Relaxed structures: GaPO4

In GaPO4, one P atom in 5 was replaced by V, Ge or As. All runs used one cell of 30 atoms, in which the atoms and the lattice relaxed.

V substituting for P in GaPO4 (I-4), 1 in 5, relaxed in PBE (VASP):
{"group": "I-4", "cell": {"a": 11.355, "c": 7.609}, "sites": [["Ga", "2d", 0, 0.5, 0.75], ["Ga", "8g", 0.1034, 0.2098, 0.2623], ["O", "8g", 0.0007, 0.8752, 0.1277], ["O", "8g", 0.0227, 0.3109, 0.4087], ["O", "8g", 0.0826, 0.391, 0.8824], ["O", "8g", 0.0986, 0.8083, 0.6195], ["O", "8g", 0.2021, 0.7033, 0.3761], ["P", "8g", 0.0974, 0.6958, 0.5052], ["V", "2a", 0, 0, 0]]}

Ge substituting for P in GaPO4 (I-4), 1 in 5, spin-polarized, relaxed in PBE (VASP):
{"group": "I-4", "cell": {"a": 11.285, "c": 7.6}, "sites": [["Ga", "2d", 0, 0.5, 0.75], ["Ga", "8g", 0.1003, 0.2076, 0.2595], ["Ge", "2a", 0, 0, 0], ["O", "8g", 0.0131, 0.8735, 0.1346], ["O", "8g", 0.0212, 0.3117, 0.4064], ["O", "8g", 0.0825, 0.3896, 0.8814], ["O", "8g", 0.0978, 0.8096, 0.6191], ["O", "8g", 0.2031, 0.2943, 0.121], ["P", "8g", 0.0986, 0.6959, 0.5054]]}

As substituting for P in GaPO4 (I-4), 1 in 5, relaxed in PBE (VASP):
{"group": "I-4", "cell": {"a": 11.256, "c": 7.522}, "sites": [["As", "2a", 0, 0, 0], ["Ga", "2d", 0, 0.5, 0.75], ["Ga", "8g", 0.1013, 0.2054, 0.255], ["O", "8g", 0.0143, 0.8733, 0.1249], ["O", "8g", 0.0191, 0.3102, 0.3982], ["O", "8g", 0.0841, 0.3904, 0.8823], ["O", "8g", 0.0943, 0.8119, 0.6197], ["O", "8g", 0.2068, 0.2914, 0.1185], ["P", "8g", 0.0986, 0.6982, 0.5041]]}
